Relaxed structures from a DFT study of Ir on W's site in WS2 (P63/mmc)

They can include metastable forms and reference structures, such as a clean host or a free molecule. Learned potentials proposed many of the starting structures, and made any amorphous part.

A periodic cell (IrS76W37, charge -3), relaxed in r2SCAN+rVV10:
114
Lattice="-11.0967 -8.2372 0 -12.6819 5.4914 0 -6.341 0 -12.4942" pbc="T T T"
S -15.647 -7.357 -11.05
S -9.57 -1.856 -10.964
S -25.286 -1.833 -10.965
S -11.164 0.913 -10.97
S -8.119 0.889 -11.046
S -15.79 3.632 -10.965
S -19.021 3.669 -10.956
S -23.75 -4.566 -10.923
S -20.582 -4.509 -10.889
S -14.289 -4.518 -10.886
S -22.168 -1.801 -10.915
S -19 -1.839 -10.879
S -15.877 -1.845 -10.881
S -12.708 -1.818 -10.92
S -23.789 0.925 -10.921
S -20.605 0.932 -10.928
S -17.437 0.922 -10.919
S -14.277 0.914 -10.926
S -17.437 -4.772 -10.632
Ir -17.43 -7.038 -9.614
W -14.117 -6.362 -9.389
W -25.34 -3.653 -9.378
W -23.764 -0.912 -9.359
W -11.115 -0.902 -9.376
W -8.021 -0.905 -9.431
W -22.203 1.845 -9.371
W -15.844 1.844 -9.368
W -12.688 1.826 -9.366
W -19.024 1.863 -9.38
W -9.656 1.883 -9.39
W -17.338 4.583 -9.432
W -22.182 -3.626 -9.349
W -19.047 -3.611 -9.252
W -15.827 -3.612 -9.251
W -12.683 -3.636 -9.349
W -20.591 -0.878 -9.35
W -17.436 -0.884 -9.326
W -14.285 -0.893 -9.349
S -15.817 -7.246 -7.943
S -7.949 1.003 -7.949
S -19.022 3.726 -7.868
S -20.64 -4.562 -7.777
S -14.232 -4.569 -7.779
S -11.088 -4.56 -7.797
S -25.322 -1.84 -7.786
S -22.18 -1.795 -7.789
S -19.032 -1.755 -7.75
S -12.683 -1.805 -7.796
S -9.522 -1.81 -7.816
S -14.273 0.938 -7.796
S -11.132 0.911 -7.786
S -20.602 0.965 -7.807
S -17.447 0.971 -7.8
S -15.836 3.682 -7.816
S -12.68 3.671 -7.805
S -15.845 -1.761 -7.746
S -17.439 -4.392 -7.615
S -17.44 -6.407 -4.693
S -14.268 -6.407 -4.684
S -11.099 -6.409 -4.677
S -22.197 -3.66 -4.682
S -19.025 -3.663 -4.691
S -15.851 -3.663 -4.688
S -12.68 -3.662 -4.679
S -9.516 -3.663 -4.679
S -20.613 -0.917 -4.68
S -17.438 -0.919 -4.686
S -14.265 -0.92 -4.678
S -11.098 -0.92 -4.68
S -7.93 -0.917 -4.687
S -4.759 -0.915 -4.69
S -19.026 1.829 -4.685
S -15.853 1.828 -4.684
S -12.683 1.829 -4.681
S -9.513 1.828 -4.686
S -14.268 4.577 -4.683
W -12.684 -7.324 -3.116
W -20.609 -4.576 -3.122
W -17.44 -4.577 -3.129
W -14.268 -4.576 -3.118
W -11.098 -4.579 -3.113
W -7.929 -4.577 -3.119
W -22.197 -1.832 -3.114
W -19.023 -1.834 -3.123
W -15.854 -1.834 -3.121
W -12.68 -1.835 -3.113
W -9.513 -1.833 -3.117
W -6.343 -1.831 -3.124
W -17.44 0.913 -3.122
W -14.268 0.913 -3.119
W -11.098 0.911 -3.12
W -7.925 0.914 -3.125
W -4.761 0.916 -3.126
W -15.855 3.662 -3.124
W -12.684 3.659 -3.119
S -14.274 -6.407 -1.559
S -22.194 -3.666 -1.555
S -19.022 -3.663 -1.561
S -15.857 -3.664 -1.558
S -6.341 -3.66 -1.558
S -20.605 -0.915 -1.558
S -17.439 -0.917 -1.56
S -14.27 -0.919 -1.555
S -11.096 -0.917 -1.551
S -7.926 -0.916 -1.559
S -4.759 -0.915 -1.562
S -15.856 1.829 -1.561
S -12.683 1.828 -1.557
S -9.511 1.829 -1.561
S -6.344 1.831 -1.562
S -14.271 4.572 -1.556
S -11.099 -6.411 -1.546
S -12.682 -3.666 -1.547
S -9.514 -3.664 -1.549

A periodic cell (IrS76W37, charge -2, atomic moments summing to 0.9 μB), relaxed in r2SCAN+rVV10:
114
Lattice="-11.0967 -8.2372 0 -12.6819 5.4914 0 -6.341 0 -12.4942" pbc="T T T"
S -15.66 -7.38 -11.054
S -9.569 -1.869 -10.961
S -25.3 -1.842 -10.951
S -11.15 0.902 -10.956
S -8.103 0.869 -11.043
S -15.79 3.615 -10.965
S -19.022 3.651 -10.959
S -23.748 -4.577 -10.923
S -20.58 -4.531 -10.888
S -14.297 -4.541 -10.885
S -15.874 -1.851 -10.879
S -22.173 -1.817 -10.914
S -19.007 -1.843 -10.878
S -12.707 -1.835 -10.919
S -23.794 0.911 -10.92
S -20.61 0.918 -10.929
S -17.437 0.909 -10.923
S -14.27 0.902 -10.925
S -17.441 -4.756 -10.652
Ir -17.424 -7.029 -9.602
W -14.156 -6.389 -9.384
W -25.341 -3.671 -9.377
W -23.765 -0.919 -9.357
W -11.115 -0.921 -9.373
W -8.014 -0.92 -9.429
W -22.205 1.829 -9.37
W -19.024 1.846 -9.382
W -15.843 1.828 -9.369
W -12.685 1.821 -9.365
W -9.624 1.861 -9.384
W -17.343 4.566 -9.432
W -12.687 -3.654 -9.348
W -22.183 -3.642 -9.348
W -19.035 -3.623 -9.254
W -15.85 -3.628 -9.253
W -20.6 -0.889 -9.349
W -17.439 -0.891 -9.328
W -14.275 -0.905 -9.349
S -15.817 -7.291 -7.917
S -7.947 0.965 -7.927
S -19.021 3.708 -7.869
S -20.632 -4.579 -7.776
S -14.248 -4.588 -7.778
S -11.093 -4.573 -7.795
S -25.332 -1.851 -7.794
S -22.185 -1.812 -7.787
S -19.036 -1.762 -7.753
S -15.843 -1.77 -7.753
S -12.684 -1.823 -7.793
S -9.52 -1.827 -7.816
S -14.269 0.926 -7.796
S -11.123 0.9 -7.792
S -20.604 0.952 -7.806
S -17.446 0.959 -7.799
S -15.837 3.663 -7.817
S -12.678 3.66 -7.803
S -17.443 -4.388 -7.62
S -17.437 -6.405 -4.696
S -14.265 -6.405 -4.689
S -11.096 -6.406 -4.683
S -22.193 -3.658 -4.687
S -19.023 -3.66 -4.694
S -15.848 -3.66 -4.691
S -12.679 -3.66 -4.683
S -9.514 -3.661 -4.685
S -20.61 -0.914 -4.687
S -17.436 -0.916 -4.692
S -14.263 -0.917 -4.685
S -11.096 -0.917 -4.685
S -7.928 -0.915 -4.692
S -4.755 -0.913 -4.695
S -19.024 1.832 -4.692
S -15.851 1.83 -4.69
S -12.681 1.83 -4.688
S -9.51 1.83 -4.691
S -14.266 4.579 -4.688
W -12.682 -7.322 -3.122
W -20.606 -4.576 -3.127
W -17.436 -4.574 -3.133
W -14.266 -4.574 -3.123
W -11.096 -4.577 -3.12
W -7.926 -4.575 -3.126
W -22.193 -1.83 -3.121
W -19.022 -1.831 -3.13
W -15.851 -1.831 -3.127
W -12.679 -1.832 -3.12
W -9.511 -1.831 -3.124
W -6.341 -1.829 -3.131
W -17.438 0.916 -3.13
W -14.266 0.915 -3.126
W -11.095 0.914 -3.126
W -7.924 0.916 -3.13
W -4.757 0.917 -3.131
W -15.853 3.662 -3.13
W -12.681 3.66 -3.126
S -14.271 -6.405 -1.565
S -11.096 -6.408 -1.555
S -22.191 -3.665 -1.564
S -19.02 -3.66 -1.567
S -15.854 -3.66 -1.563
S -12.68 -3.663 -1.555
S -9.511 -3.661 -1.558
S -6.34 -3.659 -1.566
S -20.603 -0.913 -1.565
S -17.437 -0.914 -1.567
S -14.267 -0.915 -1.561
S -11.094 -0.915 -1.559
S -7.923 -0.914 -1.566
S -4.756 -0.914 -1.569
S -15.853 1.831 -1.568
S -12.681 1.83 -1.564
S -9.508 1.83 -1.567
S -6.341 1.833 -1.569
S -14.268 4.573 -1.565

A periodic cell (IrS76W37, atomic moments summing to 0.9 μB), relaxed in r2SCAN+rVV10:
114
Lattice="-11.0967 -8.2372 0 -12.6819 5.4914 0 -6.341 0 -12.4942" pbc="T T T"
S -28.336 -1.963 -11.09
S -9.532 -1.854 -10.952
S -8.003 0.885 -11.007
S -19.018 3.631 -10.967
S -15.783 3.589 -10.968
S -23.747 -4.591 -10.933
S -14.336 -4.58 -10.882
S -20.581 -4.55 -10.885
S -25.317 -1.852 -10.933
S -15.87 -1.862 -10.884
S -12.693 -1.863 -10.923
S -22.186 -1.833 -10.919
S -19.017 -1.839 -10.889
S -23.799 0.909 -10.923
S -20.619 0.914 -10.935
S -17.434 0.895 -10.935
S -14.253 0.886 -10.933
S -11.112 0.895 -10.947
S -17.467 -4.681 -10.72
Ir -17.302 -6.833 -9.624
W -14.252 -6.466 -9.39
W -25.339 -3.695 -9.381
W -12.703 -3.686 -9.353
W -23.769 -0.917 -9.362
W -20.616 -0.896 -9.357
W -14.26 -0.924 -9.36
W -11.097 -0.932 -9.375
W -7.947 -0.915 -9.418
W -22.202 1.831 -9.373
W -19.02 1.827 -9.387
W -15.837 1.803 -9.377
W -12.672 1.815 -9.37
W -9.563 1.841 -9.374
W -17.36 4.524 -9.436
W -22.19 -3.659 -9.35
W -19.04 -3.606 -9.252
W -15.903 -3.639 -9.255
W -17.44 -0.9 -9.338
S -15.828 -7.371 -7.889
S -7.87 0.993 -7.928
S -19.012 3.677 -7.862
S -20.63 -4.586 -7.771
S -14.296 -4.624 -7.787
S -11.1 -4.581 -7.8
S -25.35 -1.858 -7.819
S -12.678 -1.85 -7.803
S -22.194 -1.823 -7.793
S -15.838 -1.775 -7.768
S -9.493 -1.819 -7.82
S -19.049 -1.747 -7.758
S -20.61 0.938 -7.811
S -17.441 0.939 -7.803
S -14.253 0.906 -7.806
S -11.1 0.89 -7.803
S -15.831 3.63 -7.823
S -12.677 3.642 -7.802
S -17.464 -4.318 -7.589
S -17.436 -6.403 -4.686
S -14.266 -6.405 -4.683
S -11.096 -6.406 -4.681
S -22.192 -3.659 -4.685
S -19.024 -3.658 -4.684
S -15.848 -3.658 -4.681
S -12.682 -3.661 -4.681
S -9.513 -3.66 -4.684
S -20.609 -0.913 -4.683
S -17.435 -0.915 -4.683
S -14.265 -0.916 -4.681
S -11.097 -0.916 -4.684
S -7.926 -0.913 -4.688
S -4.755 -0.913 -4.687
S -19.023 1.833 -4.686
S -15.852 1.831 -4.685
S -12.682 1.83 -4.687
S -9.509 1.829 -4.688
S -14.268 4.579 -4.685
W -12.681 -7.321 -3.121
W -20.607 -4.576 -3.125
W -17.436 -4.573 -3.126
W -14.266 -4.574 -3.119
W -11.096 -4.575 -3.121
W -7.927 -4.573 -3.125
W -22.192 -1.83 -3.121
W -19.022 -1.829 -3.124
W -15.851 -1.83 -3.121
W -12.68 -1.83 -3.12
W -9.511 -1.829 -3.124
W -6.341 -1.828 -3.126
W -17.438 0.917 -3.124
W -14.266 0.916 -3.124
W -11.096 0.915 -3.125
W -7.924 0.916 -3.126
W -4.756 0.917 -3.124
W -15.853 3.662 -3.125
W -12.682 3.66 -3.127
S -14.268 -6.406 -1.563
S -11.095 -6.406 -1.558
S -22.193 -3.666 -1.567
S -19.022 -3.66 -1.564
S -15.852 -3.66 -1.56
S -12.679 -3.66 -1.557
S -9.512 -3.659 -1.56
S -6.342 -3.659 -1.564
S -20.604 -0.911 -1.565
S -17.437 -0.913 -1.562
S -14.266 -0.913 -1.56
S -11.094 -0.914 -1.561
S -7.925 -0.914 -1.564
S -4.756 -0.915 -1.565
S -15.853 1.832 -1.564
S -12.681 1.831 -1.565
S -9.51 1.829 -1.566
S -6.341 1.833 -1.564
S -14.267 4.574 -1.565

A periodic cell (IrS36W17, charge -1), relaxed in r2SCAN+rVV10:
54
Lattice="9.5115 0 0 4.7557 8.2372 0 0 0 12.4942" pbc="T T T"
S 7.69 0.797 1.378
S 7.875 6.44 1.544
S 4.623 0.925 1.568
S 3.066 3.656 1.627
S 6.316 3.663 1.571
S 4.707 6.37 1.551
S 10.988 6.396 1.557
S 1.427 0.888 1.702
S 9.427 3.729 1.661
W 6.278 1.798 3.043
W 12.614 7.293 3.037
W 4.698 4.562 3.13
W 9.437 7.347 3.142
W 3.105 1.794 3.183
W 7.845 4.686 3.163
W 11.002 4.67 3.198
W 6.293 7.208 3.155
Ir 9.876 2.181 3.374
S 8.045 0.999 4.435
S 4.755 0.942 4.689
S 6.306 3.617 4.659
S 3.125 3.678 4.716
S 4.658 6.395 4.672
S 11.078 6.519 4.704
S 1.595 0.83 4.785
S 9.43 3.9 4.845
S 7.881 6.451 4.767
S 3.166 1.828 7.842
S 6.338 1.826 7.841
S 9.504 1.829 7.841
S 4.75 4.572 7.842
S 7.916 4.576 7.848
S 11.093 4.577 7.843
S 6.334 7.319 7.847
S 9.506 7.321 7.846
S 12.677 7.323 7.842
W 1.582 0.918 9.402
W 4.755 0.919 9.404
W 7.924 0.917 9.407
W 3.168 3.662 9.403
W 6.338 3.66 9.404
W 9.51 3.663 9.402
W 4.752 6.406 9.403
W 7.924 6.409 9.406
W 11.097 6.41 9.404
S 3.163 1.828 10.965
S 6.336 1.827 10.967
S 9.506 1.83 10.965
S 4.748 4.571 10.964
S 7.921 4.573 10.964
S 11.091 4.573 10.963
S 6.333 7.322 10.964
S 9.509 7.321 10.965
S 12.678 7.318 10.966

A periodic cell (IrS76W37, charge -1), relaxed in r2SCAN+rVV10:
114
Lattice="-11.0967 -8.2372 0 -12.6819 5.4914 0 -6.341 0 -12.4942" pbc="T T T"
S -8.152 0.775 -11.127
S -20.601 -4.567 -10.953
S -9.624 -1.886 -10.991
S -20.683 0.913 -10.955
S -11.202 0.906 -10.978
S -19.063 3.625 -10.976
S -23.825 -4.553 -10.938
S -14.358 -4.557 -10.872
S -17.456 -4.463 -10.873
S -25.454 -1.813 -10.919
S -22.253 -1.828 -10.943
S -19.063 -1.785 -10.921
S -15.891 -1.763 -10.917
S -12.76 -1.834 -10.938
S -23.871 0.907 -10.931
S -17.483 0.94 -10.94
S -14.321 0.949 -10.938
S -15.898 3.681 -10.946
S -16.039 -7.311 -10.795
W -8 -0.979 -9.486
W -9.549 1.776 -9.494
W -22.217 -3.662 -9.393
W -25.416 -3.647 -9.368
W -19.036 -3.593 -9.352
W -12.746 -3.645 -9.354
W -23.842 -0.917 -9.371
W -20.679 -0.895 -9.383
W -17.478 -0.857 -9.358
W -14.305 -0.868 -9.364
W -11.162 -0.92 -9.407
W -22.275 1.825 -9.389
W -19.093 1.826 -9.392
W -12.731 1.849 -9.385
W -15.899 1.862 -9.37
W -17.505 4.486 -9.367
W -14.329 -6.427 -9.324
W -15.915 -3.522 -9.297
Ir -17.118 -5.984 -9.135
S -7.826 0.966 -8.07
S -20.617 -4.628 -7.867
S -9.564 -1.822 -7.853
S -11.109 0.924 -7.863
S -11.153 -4.574 -7.811
S -14.309 -4.541 -7.775
S -25.4 -1.83 -7.793
S -22.24 -1.84 -7.823
S -19.094 -1.761 -7.811
S -12.718 -1.802 -7.809
S -15.875 -1.696 -7.765
S -20.683 0.926 -7.824
S -17.501 0.965 -7.806
S -14.3 0.963 -7.808
S -19.125 3.649 -7.846
S -15.896 3.669 -7.788
S -12.705 3.675 -7.825
S -15.873 -7.373 -7.747
S -17.487 -4.286 -7.631
S -17.434 -6.403 -4.692
S -14.261 -6.406 -4.687
S -11.093 -6.407 -4.683
S -22.188 -3.66 -4.686
S -19.024 -3.656 -4.681
S -15.845 -3.657 -4.682
S -12.675 -3.662 -4.685
S -9.507 -3.662 -4.686
S -20.606 -0.914 -4.681
S -17.437 -0.915 -4.682
S -14.263 -0.916 -4.685
S -11.091 -0.916 -4.691
S -7.922 -0.913 -4.692
S -4.753 -0.916 -4.687
S -19.021 1.83 -4.686
S -15.85 1.829 -4.687
S -12.677 1.829 -4.69
S -9.505 1.831 -4.693
S -14.263 4.576 -4.687
W -12.679 -7.323 -3.122
W -20.605 -4.576 -3.124
W -17.434 -4.573 -3.127
W -14.261 -4.576 -3.125
W -11.091 -4.576 -3.123
W -7.923 -4.575 -3.123
W -22.19 -1.83 -3.122
W -19.021 -1.829 -3.119
W -15.847 -1.828 -3.122
W -12.675 -1.829 -3.127
W -9.506 -1.829 -3.128
W -6.338 -1.828 -3.127
W -17.434 0.917 -3.124
W -14.262 0.916 -3.128
W -11.09 0.915 -3.13
W -7.921 0.918 -3.13
W -4.751 0.918 -3.129
W -15.848 3.661 -3.127
W -12.677 3.66 -3.129
S -14.265 -6.407 -1.565
S -11.095 -6.408 -1.561
S -22.192 -3.662 -1.563
S -19.02 -3.662 -1.562
S -15.847 -3.662 -1.563
S -12.675 -3.66 -1.563
S -9.507 -3.658 -1.563
S -6.338 -3.658 -1.564
S -20.609 -0.914 -1.559
S -17.434 -0.913 -1.561
S -14.26 -0.914 -1.565
S -11.09 -0.914 -1.567
S -7.921 -0.912 -1.568
S -4.751 -0.913 -1.566
S -15.847 1.83 -1.566
S -12.677 1.829 -1.569
S -9.507 1.829 -1.567
S -6.337 1.832 -1.569
S -14.262 4.572 -1.566

A periodic cell (IrS36W17, charge +1), relaxed in r2SCAN+rVV10:
54
Lattice="9.5115 0 0 4.7557 8.2372 0 0 0 12.4942" pbc="T T T"
S 7.831 0.869 1.443
S 1.704 0.835 1.464
S 4.767 0.911 1.547
S 4.779 6.364 1.529
S 3.138 3.67 1.597
S 6.393 3.679 1.592
S 7.972 6.365 1.558
S 11.081 6.364 1.564
S 9.518 3.631 1.682
Ir 9.516 1.564 2.85
W 3.179 1.813 3.11
W 6.34 1.823 3.101
W 4.763 4.557 3.127
W 6.375 7.296 3.072
W 9.523 7.325 3.124
W 12.684 7.319 3.059
W 7.952 4.607 3.21
W 11.068 4.601 3.218
S 1.565 0.942 4.582
S 7.997 0.964 4.556
S 4.767 6.421 4.64
S 4.771 0.916 4.669
S 3.174 3.649 4.705
S 6.357 3.64 4.704
S 7.927 6.469 4.708
S 11.15 6.489 4.681
S 9.526 3.99 4.909
S 3.165 1.826 7.806
S 6.338 1.826 7.807
S 9.507 1.828 7.808
S 4.751 4.575 7.807
S 7.918 4.574 7.806
S 11.093 4.575 7.805
S 6.336 7.321 7.807
S 9.507 7.321 7.806
S 12.679 7.322 7.808
W 1.587 0.919 9.366
W 4.757 0.917 9.364
W 7.929 0.919 9.367
W 3.172 3.664 9.363
W 6.342 3.663 9.364
W 9.513 3.666 9.36
W 4.758 6.41 9.365
W 7.928 6.409 9.362
W 11.098 6.41 9.363
S 3.167 1.829 10.92
S 6.335 1.829 10.92
S 9.508 1.831 10.922
S 4.75 4.572 10.921
S 7.922 4.573 10.92
S 11.091 4.573 10.919
S 6.339 7.317 10.921
S 9.507 7.317 10.92
S 12.677 7.317 10.921

A periodic cell (IrS76W37, charge +1), relaxed in r2SCAN+rVV10:
114
Lattice="-11.0967 -8.2372 0 -12.6819 5.4914 0 -6.341 0 -12.4942" pbc="T T T"
S -15.728 -7.386 -11.036
S -9.533 -1.863 -10.964
S -8.017 0.856 -11.041
S -19.005 3.641 -10.974
S -15.799 3.636 -10.961
S -23.734 -4.572 -10.935
S -20.54 -4.558 -10.891
S -14.308 -4.565 -10.883
S -25.323 -1.836 -10.937
S -22.171 -1.836 -10.925
S -18.998 -1.829 -10.891
S -15.847 -1.833 -10.89
S -12.682 -1.848 -10.932
S -23.785 0.909 -10.929
S -20.602 0.913 -10.942
S -17.421 0.916 -10.941
S -14.247 0.919 -10.937
S -11.102 0.908 -10.944
S -17.422 -4.606 -10.79
Ir -17.421 -6.686 -9.629
W -14.236 -6.434 -9.376
W -25.333 -3.67 -9.379
W -22.16 -3.663 -9.356
W -12.683 -3.668 -9.356
W -23.758 -0.915 -9.366
W -20.603 -0.897 -9.365
W -14.241 -0.898 -9.366
W -11.089 -0.926 -9.383
W -7.942 -0.932 -9.432
W -22.188 1.828 -9.379
W -19.01 1.837 -9.39
W -15.835 1.836 -9.378
W -12.663 1.839 -9.376
W -9.51 1.809 -9.384
W -17.391 4.562 -9.426
W -18.974 -3.617 -9.271
W -15.872 -3.616 -9.258
W -17.422 -0.879 -9.344
S -15.866 -7.291 -7.906
S -7.875 0.946 -7.92
S -19.011 3.686 -7.859
S -20.573 -4.595 -7.786
S -14.267 -4.596 -7.781
S -11.083 -4.577 -7.803
S -25.34 -1.846 -7.813
S -22.176 -1.828 -7.799
S -19.025 -1.753 -7.778
S -12.665 -1.831 -7.805
S -9.492 -1.824 -7.827
S -15.815 -1.747 -7.777
S -20.596 0.938 -7.815
S -14.245 0.934 -7.81
S -11.085 0.902 -7.82
S -17.428 0.957 -7.804
S -15.838 3.671 -7.824
S -12.657 3.659 -7.805
S -17.416 -4.259 -7.565
S -17.439 -6.403 -4.685
S -14.269 -6.406 -4.684
S -11.098 -6.406 -4.683
S -22.193 -3.66 -4.685
S -19.026 -3.659 -4.68
S -15.848 -3.658 -4.679
S -12.683 -3.66 -4.682
S -9.514 -3.66 -4.685
S -20.61 -0.914 -4.683
S -17.437 -0.916 -4.683
S -14.267 -0.915 -4.682
S -11.098 -0.915 -4.684
S -7.928 -0.913 -4.687
S -4.758 -0.912 -4.688
S -19.025 1.832 -4.686
S -15.854 1.83 -4.686
S -12.683 1.829 -4.686
S -9.511 1.83 -4.686
S -14.269 4.577 -4.687
W -12.684 -7.322 -3.124
W -20.609 -4.576 -3.123
W -17.438 -4.573 -3.124
W -14.267 -4.575 -3.12
W -11.098 -4.576 -3.123
W -7.928 -4.574 -3.125
W -22.194 -1.83 -3.123
W -19.024 -1.829 -3.123
W -15.852 -1.829 -3.12
W -12.682 -1.83 -3.122
W -9.512 -1.829 -3.125
W -6.343 -1.829 -3.127
W -17.44 0.916 -3.124
W -14.268 0.916 -3.125
W -11.097 0.915 -3.125
W -7.926 0.916 -3.124
W -4.759 0.917 -3.125
W -15.855 3.661 -3.127
W -12.683 3.66 -3.128
S -14.27 -6.407 -1.565
S -11.098 -6.407 -1.562
S -22.195 -3.663 -1.566
S -19.024 -3.66 -1.562
S -15.852 -3.66 -1.56
S -12.68 -3.66 -1.56
S -9.513 -3.66 -1.563
S -6.344 -3.659 -1.565
S -20.608 -0.912 -1.565
S -17.439 -0.913 -1.562
S -14.267 -0.913 -1.561
S -11.096 -0.914 -1.563
S -7.927 -0.915 -1.564
S -4.758 -0.915 -1.567
S -15.854 1.831 -1.566
S -12.683 1.831 -1.566
S -9.512 1.829 -1.564
S -6.342 1.833 -1.564
S -14.269 4.573 -1.568

A periodic cell (IrS36W17, charge -3), relaxed in r2SCAN+rVV10:
54
Lattice="9.5115 0 0 4.7557 8.2372 0 0 0 12.4942" pbc="T T T"
S 4.765 0.873 1.501
S 7.956 6.386 1.536
S 1.705 0.902 1.565
S 7.817 0.93 1.563
S 3.168 3.673 1.571
S 6.323 3.686 1.561
S 9.492 3.654 1.578
S 4.757 6.432 1.575
S 11.083 6.369 1.556
Ir 9.508 1.159 3.12
W 3.288 1.836 3.124
W 6.211 1.856 3.123
W 4.745 4.593 3.12
W 7.897 4.593 3.124
W 11.093 4.569 3.129
W 6.449 7.31 3.121
W 9.511 7.291 3.123
W 12.591 7.323 3.122
S 1.7 0.902 4.68
S 4.762 0.866 4.746
S 7.819 0.935 4.675
S 3.175 3.674 4.68
S 6.323 3.688 4.68
S 9.494 3.662 4.679
S 4.758 6.432 4.669
S 7.953 6.387 4.709
S 11.084 6.372 4.692
S 3.171 1.832 7.812
S 6.342 1.831 7.811
S 9.508 1.827 7.806
S 4.752 4.578 7.803
S 7.926 4.572 7.804
S 11.091 4.57 7.798
S 6.337 7.318 7.806
S 9.515 7.32 7.808
S 12.678 7.318 7.806
W 1.588 0.912 9.371
W 4.763 0.921 9.374
W 7.929 0.916 9.371
W 3.167 3.669 9.372
W 6.342 3.665 9.371
W 9.516 3.666 9.371
W 4.759 6.41 9.371
W 7.927 6.407 9.368
W 11.1 6.395 9.372
S 3.168 1.831 10.934
S 6.343 1.831 10.938
S 9.509 1.824 10.934
S 4.753 4.576 10.937
S 7.924 4.573 10.937
S 11.088 4.571 10.944
S 6.34 7.317 10.935
S 9.511 7.314 10.932
S 12.678 7.317 10.936

A periodic cell (IrS76W37, atomic moments summing to 0.8 μB), relaxed in r2SCAN+rVV10:
114
Lattice="-11.0967 -8.2372 0 -12.6819 5.4914 0 -6.341 0 -12.4942" pbc="T T T"
S -15.835 -7.41 -10.988
S -9.525 -1.851 -10.955
S -19.035 3.579 -10.959
S -15.836 3.623 -10.969
S -23.768 -4.59 -10.935
S -20.592 -4.585 -10.911
S -14.315 -4.601 -10.929
S -17.46 -4.451 -10.944
S -25.374 -1.856 -10.947
S -22.214 -1.846 -10.934
S -19.046 -1.792 -10.928
S -15.848 -1.802 -10.926
S -12.681 -1.846 -10.934
S -23.807 0.899 -10.935
S -20.641 0.899 -10.935
S -17.43 0.903 -10.941
S -14.247 0.91 -10.938
S -11.064 0.903 -10.933
S -7.812 0.89 -10.851
W -14.297 -6.458 -9.404
W -25.373 -3.683 -9.385
W -22.195 -3.669 -9.367
W -12.711 -3.681 -9.376
W -15.89 -3.618 -9.361
W -7.91 -1.04 -9.375
W -23.803 -0.932 -9.376
W -20.642 -0.914 -9.368
W -17.443 -0.896 -9.367
W -14.251 -0.91 -9.374
W -11.088 -0.931 -9.373
W -22.224 1.825 -9.374
W -19.03 1.791 -9.377
W -15.837 1.823 -9.378
W -12.662 1.82 -9.375
W -9.491 1.801 -9.363
W -17.455 4.46 -9.41
Ir -17.59 -6.055 -9.279
W -19.024 -3.586 -9.343
S -15.979 -7.33 -7.95
S -20.61 -4.586 -7.805
S -14.305 -4.619 -7.83
S -11.128 -4.592 -7.816
S -25.401 -1.853 -7.827
S -9.524 -1.852 -7.791
S -22.222 -1.842 -7.806
S -19.051 -1.768 -7.793
S -15.838 -1.791 -7.808
S -12.682 -1.848 -7.815
S -20.64 0.908 -7.811
S -17.427 0.915 -7.807
S -14.25 0.916 -7.814
S -11.08 0.9 -7.81
S -7.871 0.884 -7.845
S -19.015 3.591 -7.813
S -15.855 3.646 -7.811
S -12.685 3.649 -7.816
S -17.449 -4.375 -7.702
S -17.436 -6.404 -4.686
S -14.268 -6.407 -4.687
S -11.096 -6.407 -4.686
S -22.193 -3.661 -4.685
S -19.025 -3.658 -4.681
S -15.85 -3.659 -4.681
S -12.683 -3.662 -4.686
S -9.511 -3.661 -4.686
S -20.609 -0.915 -4.683
S -17.437 -0.915 -4.683
S -14.268 -0.915 -4.686
S -11.096 -0.915 -4.688
S -7.925 -0.914 -4.687
S -4.755 -0.913 -4.687
S -19.023 1.83 -4.686
S -15.853 1.831 -4.686
S -12.682 1.831 -4.688
S -9.51 1.831 -4.688
S -14.267 4.577 -4.687
W -12.682 -7.321 -3.126
W -20.609 -4.576 -3.124
W -17.437 -4.575 -3.123
W -14.266 -4.577 -3.123
W -11.097 -4.575 -3.126
W -7.927 -4.576 -3.124
W -22.194 -1.83 -3.123
W -19.024 -1.829 -3.121
W -15.851 -1.829 -3.122
W -12.682 -1.829 -3.127
W -9.511 -1.829 -3.127
W -6.34 -1.83 -3.126
W -17.437 0.916 -3.124
W -14.267 0.916 -3.126
W -11.096 0.915 -3.127
W -7.925 0.917 -3.126
W -4.755 0.917 -3.124
W -15.852 3.662 -3.126
W -12.682 3.661 -3.126
S -14.265 -6.408 -1.562
S -11.097 -6.405 -1.564
S -22.194 -3.662 -1.563
S -19.024 -3.661 -1.562
S -15.851 -3.661 -1.562
S -12.681 -3.659 -1.565
S -9.512 -3.659 -1.565
S -6.341 -3.66 -1.564
S -20.61 -0.915 -1.561
S -17.437 -0.914 -1.562
S -14.266 -0.914 -1.564
S -11.096 -0.915 -1.566
S -7.925 -0.914 -1.566
S -4.756 -0.914 -1.565
S -15.852 1.832 -1.565
S -12.681 1.83 -1.566
S -9.511 1.83 -1.566
S -6.34 1.832 -1.564
S -14.267 4.578 -1.564

A periodic cell (IrS36W17, atomic moments summing to 0.9 μB), relaxed in r2SCAN+rVV10:
54
Lattice="9.5115 0 0 4.7557 8.2372 0 0 0 12.4942" pbc="T T T"
S 4.773 0.906 1.521
S 9.523 3.812 1.508
S 4.772 6.334 1.544
S 7.943 6.437 1.538
S 11.104 6.437 1.545
S 3.168 3.638 1.574
S 6.377 3.639 1.574
S 1.498 0.94 1.662
S 8.04 0.932 1.665
W 3.233 1.797 3.121
W 6.301 1.805 3.125
Ir 9.515 2.105 3.123
W 4.766 4.539 3.123
W 7.942 4.637 3.122
W 11.102 4.621 3.123
W 6.322 7.213 3.122
W 12.719 7.212 3.122
W 9.514 7.349 3.123
S 1.499 0.936 4.587
S 8.04 0.931 4.582
S 4.767 0.904 4.726
S 3.167 3.637 4.67
S 6.378 3.641 4.672
S 9.521 3.811 4.736
S 4.772 6.334 4.7
S 7.942 6.438 4.707
S 11.106 6.437 4.7
S 3.181 1.831 7.811
S 6.354 1.83 7.811
S 9.523 1.834 7.813
S 4.767 4.575 7.812
S 7.937 4.578 7.813
S 11.109 4.578 7.813
S 6.352 7.325 7.812
S 9.523 7.325 7.813
S 12.695 7.325 7.812
W 1.601 0.923 9.371
W 4.773 0.922 9.37
W 7.945 0.923 9.37
W 3.188 3.666 9.37
W 6.358 3.666 9.37
W 9.529 3.668 9.371
W 4.774 6.412 9.37
W 7.944 6.415 9.37
W 11.115 6.415 9.37
S 3.181 1.831 10.93
S 6.354 1.83 10.929
S 9.523 1.833 10.929
S 4.767 4.575 10.929
S 7.936 4.578 10.927
S 11.11 4.579 10.927
S 6.352 7.324 10.928
S 9.525 7.324 10.928
S 12.695 7.323 10.928
